Relaxed structures: PbCd2S3

In PbCd2S3, every S atom was replaced by Se or Te. Each began in the structure of PbCd2S3, and the atoms and the lattice relaxed within its symmetry.

PbCd2S3 (Imm2), relaxed in r2SCAN (our DFT code):
{"group": "Imm2", "cell": {"a": 4.223, "b": 13.292, "c": 6.07}, "sites": [["Cd", "4d", 0, 0.3289, 0.0019], ["Pb", "2a", 0, 0, 0.0059], ["S", "2b", 0, 0.5, 0.202], ["S", "4d", 0, 0.1824, 0.2691]]}

PbCd2S3 (Imm2), relaxed in SCAN (VASP):
{"group": "Imm2", "cell": {"a": 4.206, "b": 13.238, "c": 6.072}, "sites": [["Cd", "4d", 0, 0.3286, 0.0016], ["Pb", "2a", 0, 0, 0.0063], ["S", "2b", 0, 0.5, 0.2027], ["S", "4d", 0, 0.1823, 0.2689]]}

PbCd2Se3 (Imm2), relaxed in r2SCAN (our DFT code):
{"group": "Imm2", "cell": {"a": 4.398, "b": 13.843, "c": 6.337}, "sites": [["Cd", "4d", 0, 0.3286, 0.0027], ["Pb", "2a", 0, 0, 0.0051], ["Se", "2b", 0, 0.5, 0.2035], ["Se", "4d", 0, 0.1811, 0.2679]]}

PbCd2Se3 (Imm2), relaxed in SCAN (VASP):
{"group": "Imm2", "cell": {"a": 4.384, "b": 13.878, "c": 6.281}, "sites": [["Cd", "4d", 0, 0.3303, 0.002], ["Pb", "2a", 0, 0, 0.0086], ["Se", "2b", 0, 0.5, 0.2057], ["Se", "4d", 0, 0.1815, 0.2659]]}

PbCd2Te3 (Imm2), relaxed in r2SCAN (our DFT code):
{"group": "Imm2", "cell": {"a": 4.685, "b": 14.739, "c": 6.808}, "sites": [["Cd", "4d", 0, 0.3287, 0.0028], ["Pb", "2a", 0, 0, 0.0049], ["Te", "2b", 0, 0.5, 0.205], ["Te", "4d", 0, 0.1804, 0.2672]]}

PbCd2Te3 (Imm2), relaxed in SCAN (VASP):
{"group": "Imm2", "cell": {"a": 4.66, "b": 14.647, "c": 6.788}, "sites": [["Cd", "4d", 0, 0.3263, 0.004], ["Pb", "2a", 0, 0, 0.0026], ["Te", "2b", 0, 0.5, 0.2024], ["Te", "4d", 0, 0.1793, 0.2686]]}

PbCd2Se3 (Imm2), held on the lattice of PbCd2S3, relaxed in r2SCAN (our DFT code):
{"group": "Imm2", "cell": {"a": 4.223, "b": 13.292, "c": 6.07}, "sites": [["Cd", "4d", 0, 0.3321, 0.9986], ["Pb", "2a", 0, 0, 0.0159], ["Se", "2b", 0, 0.5, 0.207], ["Se", "4d", 0, 0.1839, 0.265]]}

PbCd2Se3 (Imm2), held on the lattice of PbCd2S3, relaxed in PBEsol (our DFT code):
{"group": "Imm2", "cell": {"a": 4.19, "b": 13.138, "c": 6.025}, "sites": [["Cd", "4d", 0, 0.3328, 0.9971], ["Pb", "2a", 0, 0, 0.0174], ["Se", "2b", 0, 0.5, 0.2088], ["Se", "4d", 0, 0.1845, 0.2648]]}

PbCd2Se3 (Imm2), held on the lattice of PbCd2S3, relaxed in SCAN (VASP):
{"group": "Imm2", "cell": {"a": 4.206, "b": 13.237, "c": 6.071}, "sites": [["Cd", "4d", 0, 0.3318, 0.9992], ["Pb", "2a", 0, 0, 0.0151], ["Se", "2b", 0, 0.5, 0.2071], ["Se", "4d", 0, 0.1834, 0.2647]]}
